Relaxed structures: SrRhGa

In SrRhGa, every Rh atom was replaced by Co, Cu or Ru. Each began in the structure of SrRhGa, and the atoms and the lattice relaxed within its symmetry.

SrRhGa (P4/nmm), relaxed in optB86b-vdW (VASP):
{"group": "P4/nmm", "origin": 2, "cell": {"a": 4.389, "c": 7.275}, "sites": [["Ga", "2c", 0.25, 0.25, 0.1708], ["Rh", "2a", 0.25, 0.75, 0], ["Sr", "2c", 0.25, 0.25, 0.6896]]}

SrRhGa (P4/nmm), relaxed in MS-B86bl (VASP):
{"group": "P4/nmm", "origin": 2, "cell": {"a": 4.382, "c": 7.688}, "sites": [["Ga", "2c", 0.25, 0.25, 0.1572], ["Rh", "2a", 0.25, 0.75, 0], ["Sr", "2c", 0.25, 0.25, 0.6963]]}

SrRhGa (P4/nmm), relaxed in HSE06 (our DFT code):
{"group": "P4/nmm", "origin": 2, "cell": {"a": 4.414, "c": 7.497}, "sites": [["Ga", "2c", 0.25, 0.25, 0.1557], ["Rh", "2a", 0.25, 0.75, 0], ["Sr", "2c", 0.25, 0.25, 0.697]]}

SrRhGa (P4/nmm), relaxed in HISS (our DFT code):
{"group": "P4/nmm", "origin": 2, "cell": {"a": 4.404, "c": 7.504}, "sites": [["Ga", "2c", 0.25, 0.25, 0.1532], ["Rh", "2a", 0.25, 0.75, 0], ["Sr", "2c", 0.25, 0.25, 0.6977]]}

SrRhGa (P4/nmm), relaxed in LDA (SIESTA):
{"group": "P4/nmm", "origin": 2, "cell": {"a": 4.324, "c": 7.129}, "sites": [["Ga", "2c", 0.25, 0.25, 0.1747], ["Rh", "2a", 0.25, 0.75, 0], ["Sr", "2c", 0.25, 0.25, 0.6894]]}

SrCoGa (P4/nmm), relaxed in r2SCAN (our DFT code):
{"group": "P4/nmm", "origin": 2, "cell": {"a": 4.23, "c": 7.767}, "sites": [["Co", "2a", 0.25, 0.75, 0], ["Ga", "2c", 0.25, 0.25, 0.1404], ["Sr", "2c", 0.25, 0.25, 0.7024]]}

SrCoGa (P4/nmm), relaxed in HSE06 (our DFT code):
{"group": "P4/nmm", "origin": 2, "cell": {"a": 4.284, "c": 7.609}, "sites": [["Co", "2a", 0.25, 0.75, 0], ["Ga", "2c", 0.25, 0.25, 0.1352], ["Sr", "2c", 0.25, 0.25, 0.7037]]}

SrCoGa (P4/nmm), relaxed in HISS (our DFT code):
{"group": "P4/nmm", "origin": 2, "cell": {"a": 4.295, "c": 7.571}, "sites": [["Co", "2a", 0.25, 0.75, 0], ["Ga", "2c", 0.25, 0.25, 0.1303], ["Sr", "2c", 0.25, 0.25, 0.7052]]}

SrCuGa (P4/nmm), relaxed in r2SCAN (our DFT code):
{"group": "P4/nmm", "origin": 2, "cell": {"a": 4.426, "c": 7.189}, "sites": [["Cu", "2a", 0.25, 0.75, 0], ["Ga", "2c", 0.25, 0.25, 0.1665], ["Sr", "2c", 0.25, 0.25, 0.6813]]}

SrCuGa (P4/nmm), relaxed in HSE06 (our DFT code):
{"group": "P4/nmm", "origin": 2, "cell": {"a": 4.49, "c": 7.215}, "sites": [["Cu", "2a", 0.25, 0.75, 0], ["Ga", "2c", 0.25, 0.25, 0.1648], ["Sr", "2c", 0.25, 0.25, 0.6802]]}

SrCuGa (P4/nmm), relaxed in HISS (our DFT code):
{"group": "P4/nmm", "origin": 2, "cell": {"a": 4.485, "c": 7.212}, "sites": [["Cu", "2a", 0.25, 0.75, 0], ["Ga", "2c", 0.25, 0.25, 0.1631], ["Sr", "2c", 0.25, 0.25, 0.6806]]}

SrRuGa (P4/nmm), relaxed in optB86b-vdW (VASP):
{"group": "P4/nmm", "origin": 2, "cell": {"a": 4.572, "c": 6.683}, "sites": [["Ga", "2c", 0.25, 0.25, 0.1528], ["Ru", "2a", 0.25, 0.75, 0], ["Sr", "2c", 0.25, 0.25, 0.6824]]}

SrRuGa (P4/nmm), relaxed in MS-B86bl (VASP):
{"group": "P4/nmm", "origin": 2, "cell": {"a": 4.607, "c": 6.859}, "sites": [["Ga", "2c", 0.25, 0.25, 0.1421], ["Ru", "2a", 0.25, 0.75, 0], ["Sr", "2c", 0.25, 0.25, 0.6862]]}

SrRuGa (P4/nmm), relaxed in HSE06 (our DFT code):
{"group": "P4/nmm", "origin": 2, "cell": {"a": 4.602, "c": 6.843}, "sites": [["Ga", "2c", 0.25, 0.25, 0.1365], ["Ru", "2a", 0.25, 0.75, 0], ["Sr", "2c", 0.25, 0.25, 0.6895]]}

SrRuGa (P4/nmm), relaxed in HISS (our DFT code):
{"group": "P4/nmm", "origin": 2, "cell": {"a": 4.599, "c": 6.83}, "sites": [["Ga", "2c", 0.25, 0.25, 0.1327], ["Ru", "2a", 0.25, 0.75, 0], ["Sr", "2c", 0.25, 0.25, 0.6903]]}

SrRuGa (P4/nmm), relaxed in LDA (SIESTA):
{"group": "P4/nmm", "origin": 2, "cell": {"a": 4.496, "c": 6.596}, "sites": [["Ga", "2c", 0.25, 0.25, 0.1587], ["Ru", "2a", 0.25, 0.75, 0], ["Sr", "2c", 0.25, 0.25, 0.6849]]}

SrCuGa (P4/nmm), held on the lattice of SrRhGa, relaxed in PBEsol (our DFT code):
{"group": "P4/nmm", "origin": 2, "cell": {"a": 4.358, "c": 7.327}, "sites": [["Cu", "2a", 0.25, 0.75, 0], ["Ga", "2c", 0.25, 0.25, 0.1659], ["Sr", "2c", 0.25, 0.25, 0.6828]]}

SrCuGa (P4/nmm), held on the lattice of SrRhGa, relaxed in r2SCAN (our DFT code):
{"group": "P4/nmm", "origin": 2, "cell": {"a": 4.398, "c": 7.422}, "sites": [["Cu", "2a", 0.25, 0.75, 0], ["Ga", "2c", 0.25, 0.25, 0.1631], ["Sr", "2c", 0.25, 0.25, 0.6855]]}

SrCuGa (P4/nmm), held on the lattice of SrRhGa, relaxed in HSE06 (our DFT code):
{"group": "P4/nmm", "origin": 2, "cell": {"a": 4.414, "c": 7.502}, "sites": [["Cu", "2a", 0.25, 0.75, 0], ["Ga", "2c", 0.25, 0.25, 0.1604], ["Sr", "2c", 0.25, 0.25, 0.6842]]}

SrCuGa (P4/nmm), held on the lattice of SrRhGa, relaxed in HISS (our DFT code):
{"group": "P4/nmm", "origin": 2, "cell": {"a": 4.404, "c": 7.505}, "sites": [["Cu", "2a", 0.25, 0.75, 0], ["Ga", "2c", 0.25, 0.25, 0.1581], ["Sr", "2c", 0.25, 0.25, 0.6851]]}
